Relaxed structures: Sn3PtSe8

Biaxial strain was applied to Sn3PtSe8 in the (001) plane. Positive strain is tensile. Indices refer to the conventional cell of the ordered crystal (C2/m). On the hexagonal axes of the simpler crystal in which Sn and Pt aren't told apart, (001) is of the type {10-10}. The atoms and the rest of the lattice relaxed, so that the only stress is the imposed one.

Sn3PtSe8 (C2/m), -1% biaxial strain in the (001) plane, relaxed in rev-vdW-DF2 (VASP):
{"group": "C2/m", "cell": {"a": 11.653, "b": 7.592, "c": 6.683, "beta": 90.37}, "sites": [["Pt", "2a", 0, 0, 0], ["Se", "4i", 0.1291, 0, 0.308], ["Se", "4i", 0.1404, 0.5, 0.3443], ["Se", "8j", 0.1274, 0.2326, 0.8448], ["Sn", "2b", 0, 0.5, 0], ["Sn", "4h", 0, 0.2498, 0.5]]}

Sn3PtSe8 (C2/m), -0.5% biaxial strain in the (001) plane, relaxed in rev-vdW-DF2 (VASP):
{"group": "C2/m", "cell": {"a": 11.712, "b": 7.631, "c": 6.666, "beta": 90.22}, "sites": [["Pt", "2a", 0, 0, 0], ["Se", "4i", 0.1285, 0, 0.308], ["Se", "4i", 0.1396, 0.5, 0.3442], ["Se", "8j", 0.1267, 0.2324, 0.8448], ["Sn", "2b", 0, 0.5, 0], ["Sn", "4h", 0, 0.2497, 0.5]]}

Sn3PtSe8 (C2/m), +0.5% biaxial strain in the (001) plane, relaxed in rev-vdW-DF2 (VASP):
{"group": "C2/m", "cell": {"a": 11.829, "b": 7.707, "c": 6.633, "beta": 90.06}, "sites": [["Pt", "2a", 0, 0, 0], ["Se", "4i", 0.1272, 0, 0.6919], ["Se", "4i", 0.138, 0.5, 0.6562], ["Se", "8j", 0.1253, 0.232, 0.1551], ["Sn", "2b", 0, 0.5, 0], ["Sn", "4h", 0, 0.2495, 0.5]]}

Sn3PtSe8 (C2/m), +1% biaxial strain in the (001) plane, relaxed in rev-vdW-DF2 (VASP):
{"group": "C2/m", "cell": {"a": 11.888, "b": 7.746, "c": 6.618, "beta": 90.2}, "sites": [["Pt", "2a", 0, 0, 0], ["Se", "4i", 0.1266, 0, 0.6919], ["Se", "4i", 0.1371, 0.5, 0.6565], ["Se", "8j", 0.1246, 0.2318, 0.1551], ["Sn", "2b", 0, 0.5, 0], ["Sn", "4h", 0, 0.2494, 0.5]]}

Sn3PtSe8 (C2/m), +1% biaxial strain in the (001) plane, other dimensions held, relaxed in rev-vdW-DF2 (VASP):
{"group": "C2/m", "cell": {"a": 11.888, "b": 7.746, "c": 6.649, "beta": 90.08}, "sites": [["Pt", "2a", 0, 0, 0], ["Se", "4i", 0.1263, 0, 0.3085], ["Se", "4i", 0.1369, 0.5, 0.3442], ["Se", "8j", 0.1244, 0.2317, 0.8456], ["Sn", "2b", 0, 0.5, 0], ["Sn", "4h", 0, 0.2494, 0.5]]}
